NbV3Si4 (Pmmm)

This crystal was modelled from HfTi3Si4 (Pmm2; itself made from TiSi by substitution) by replacing Hf by Nb, then replacing Ti by V.

How was it computed?
Structure relaxed by r2SCAN in our DFT code. Relaxed separately: PBEsol (VASP) and the machine-learned potential PET-OMat-S.

Computing times, on virtual CPUs of a shared Intel Xeon (Granite Rapids) server
Method | k-points | One run
r2SCAN (our DFT code) | 10×10×4 | 3.2 min on 1 CPU
r2SCAN (VASP) | 10×10×4 | not given
PBEsol (VASP) | 10×10×4 | not given
PET-OMat-S | n/a | under 1 s on 1 CPU
One run is the wall time to compute the 8-atom cell from scratch, at fixed geometry with those k-points, plus any analysis of its bands, orbitals and charges, which differs between methods.

A machine-learned potential finds that this structure, once disturbed, distorts and gains at least 45 meV per atom. The density of states is a broadened average over interpolated bands, and can be 20% or more from the value at the Fermi level itself.

Where are the atoms?
The crystal is orthorhombic (Pmmm). Its primitive cell in extended XYZ format, in Å:
8
Lattice="3.3897 0 0 0 3.7282 0 0 0 8.5352" pbc="T T T"
Si 0 1.864 2.433
Si 1.695 1.864 0.217
Si 0 1.864 6.535
Si 1.695 1.864 4.484
V 1.695 0 2.477
V 0 0 4.484
V 1.695 0 6.492
Nb 0 0 0.217

What does the calculation predict?
Property | Method and value
Formation energy (eV/atom) | r2SCAN gives −0.305, PBEsol gives −0.375, PET-OMat-S gives −0.290
Volume per atom (Å³) | r2SCAN gives 13.48, PBEsol gives 13.35, PET-OMat-S gives 13.76
Bulk modulus (GPa) | PET-OMat-S gives 167
Density of states at E_F (states/eV per atom) | r2SCAN gives 0.63, PBEsol gives 0.69

It has no band gap in r2SCAN, and the states at the Fermi level are mainly V d.

What is known of its stability?
At 0 K, PET-OMat-S finds it unstable, with imaginary vibration at the zone centre (down to 128i cm⁻¹).